Relaxed structures: RbCN5O2

In RbCN5O2, every Rb atom was replaced by K or Cs. Each began in the structure of RbCN5O2, and the atoms and the lattice relaxed within its symmetry.

RbCN5O2 (Cc), relaxed in HSE06 (VASP):
{"group": "Cc", "cell": {"a": 12.023, "b": 5.337, "c": 8.976, "beta": 94.82}, "sites": [["C", "4a", 0.249, 0.2683, 0.7787], ["N", "4a", 0.14, 0.4971, 0.6491], ["N", "4a", 0.1414, 0.2976, 0.7361], ["N", "4a", 0.2427, 0.4187, 0.1409], ["N", "4a", 0.2911, 0.0728, 0.8754], ["N", "4a", 0.3139, 0.4394, 0.7228], ["O", "4a", 0.2251, 0.0779, 0.4203], ["O", "4a", 0.3924, 0.0659, 0.9081], ["Rb", "4a", 0.4996, 0.4223, 0.4995]]}

RbCN5O2 (Cc), relaxed in PBEsol (Quantum ESPRESSO):
{"group": "Cc", "cell": {"a": 11.942, "b": 5.26, "c": 8.734, "beta": 94.47}, "sites": [["C", "4a", 0.249, 0.266, 0.7794], ["N", "4a", 0.1384, 0.498, 0.1473], ["N", "4a", 0.1401, 0.2962, 0.7357], ["N", "4a", 0.243, 0.4105, 0.1393], ["N", "4a", 0.2915, 0.0651, 0.8769], ["N", "4a", 0.3148, 0.4428, 0.7228], ["O", "4a", 0.2245, 0.0898, 0.4225], ["O", "4a", 0.3942, 0.058, 0.9092], ["Rb", "4a", 0.4997, 0.4308, 0.4977]]}

RbCN5O2 (Cc), relaxed in r2SCAN (VASP):
{"group": "Cc", "cell": {"a": 12.034, "b": 5.139, "c": 8.746, "beta": 93.81}, "sites": [["C", "4a", 0.2489, 0.2625, 0.7793], ["N", "4a", 0.1391, 0.4961, 0.1499], ["N", "4a", 0.1409, 0.2938, 0.7386], ["N", "4a", 0.2429, 0.4072, 0.1396], ["N", "4a", 0.2911, 0.0569, 0.8753], ["N", "4a", 0.3141, 0.4425, 0.7215], ["O", "4a", 0.2248, 0.1003, 0.4246], ["O", "4a", 0.3934, 0.0465, 0.9041], ["Rb", "4a", 0.4999, 0.4469, 0.4981]]}

KCN5O2 (Cc), relaxed in PBEsol (Quantum ESPRESSO):
{"group": "Cc", "cell": {"a": 11.483, "b": 5.132, "c": 8.561, "beta": 94.28}, "sites": [["C", "4a", 0.2491, 0.2665, 0.7794], ["K", "4a", 0.4989, 0.4319, 0.4953], ["N", "4a", 0.1362, 0.3041, 0.7355], ["N", "4a", 0.1369, 0.4841, 0.1463], ["N", "4a", 0.2466, 0.4007, 0.1381], ["N", "4a", 0.291, 0.0584, 0.8782], ["N", "4a", 0.3196, 0.4442, 0.7223], ["O", "4a", 0.2195, 0.0967, 0.4245], ["O", "4a", 0.3974, 0.0458, 0.9113]]}

KCN5O2 (Cc), relaxed in r2SCAN (VASP):
{"group": "Cc", "cell": {"a": 11.502, "b": 5.024, "c": 8.626, "beta": 93.91}, "sites": [["C", "4a", 0.249, 0.2632, 0.779], ["K", "4a", 0.4988, 0.4475, 0.4953], ["N", "4a", 0.1364, 0.3013, 0.7375], ["N", "4a", 0.1369, 0.4833, 0.1481], ["N", "4a", 0.2463, 0.3987, 0.1381], ["N", "4a", 0.291, 0.0523, 0.8772], ["N", "4a", 0.3192, 0.4435, 0.7211], ["O", "4a", 0.2199, 0.106, 0.4258], ["O", "4a", 0.3976, 0.0384, 0.9088]]}

CsCN5O2 (Cc), relaxed in PBEsol (Quantum ESPRESSO):
{"group": "Cc", "cell": {"a": 12.466, "b": 5.471, "c": 8.927, "beta": 94.75}, "sites": [["C", "4a", 0.249, 0.2662, 0.7792], ["Cs", "4a", 0.0004, 0.0771, 0.0011], ["N", "4a", 0.1397, 0.4854, 0.6491], ["N", "4a", 0.1442, 0.288, 0.736], ["N", "4a", 0.2388, 0.4232, 0.1414], ["N", "4a", 0.2924, 0.0752, 0.8747], ["N", "4a", 0.3095, 0.4406, 0.7236], ["O", "4a", 0.2302, 0.0766, 0.4207], ["O", "4a", 0.3911, 0.0732, 0.9051]]}

CsCN5O2 (Cc), relaxed in r2SCAN (VASP):
{"group": "Cc", "cell": {"a": 12.798, "b": 5.256, "c": 8.929, "beta": 93.3}, "sites": [["C", "4a", 0.2488, 0.2624, 0.7794], ["Cs", "4a", 0.0006, 0.0502, 0.0014], ["N", "4a", 0.1438, 0.4964, 0.6556], ["N", "4a", 0.147, 0.2906, 0.7421], ["N", "4a", 0.2409, 0.4136, 0.1432], ["N", "4a", 0.2899, 0.0605, 0.8711], ["N", "4a", 0.3088, 0.4406, 0.7214], ["O", "4a", 0.2287, 0.0921, 0.4237], ["O", "4a", 0.3866, 0.0487, 0.893]]}

CsCN5O2 (Cc), held on the lattice of RbCN5O2, relaxed in HSE06 (VASP):
{"group": "Cc", "cell": {"a": 12.024, "b": 5.332, "c": 8.981, "beta": 94.75}, "sites": [["C", "4a", 0.2486, 0.2646, 0.7791], ["Cs", "4a", 0.0004, 0.0623, 0.0051], ["N", "4a", 0.1324, 0.4895, 0.6595], ["N", "4a", 0.14, 0.287, 0.7437], ["N", "4a", 0.2328, 0.4165, 0.1465], ["N", "4a", 0.2972, 0.0664, 0.868], ["N", "4a", 0.3084, 0.4442, 0.722], ["O", "4a", 0.2358, 0.0868, 0.4205], ["O", "4a", 0.3996, 0.0604, 0.8865]]}

CsCN5O2 (Cc), held on the lattice of RbCN5O2, relaxed in PBEsol (Quantum ESPRESSO):
{"group": "Cc", "cell": {"a": 11.939, "b": 5.261, "c": 8.732, "beta": 94.46}, "sites": [["C", "4a", 0.2487, 0.264, 0.7801], ["Cs", "4a", 0.0002, 0.0562, 0.0034], ["N", "4a", 0.1308, 0.4935, 0.6565], ["N", "4a", 0.1387, 0.2858, 0.7426], ["N", "4a", 0.2331, 0.4079, 0.1445], ["N", "4a", 0.2977, 0.0613, 0.87], ["N", "4a", 0.3092, 0.4494, 0.7225], ["O", "4a", 0.2355, 0.0957, 0.4241], ["O", "4a", 0.4015, 0.0554, 0.8874]]}

CsCN5O2 (Cc), held on the lattice of RbCN5O2, relaxed in r2SCAN (VASP):
{"group": "Cc", "cell": {"a": 12.044, "b": 5.136, "c": 8.745, "beta": 93.81}, "sites": [["C", "4a", 0.2484, 0.2631, 0.7811], ["Cs", "4a", 0.4996, 0.4699, 0.504], ["N", "4a", 0.1303, 0.4945, 0.1686], ["N", "4a", 0.1391, 0.2917, 0.7535], ["N", "4a", 0.2317, 0.3989, 0.1486], ["N", "4a", 0.2983, 0.0502, 0.8634], ["N", "4a", 0.3079, 0.45, 0.7194], ["O", "4a", 0.2388, 0.1029, 0.4292], ["O", "4a", 0.4011, 0.03, 0.8631]]}
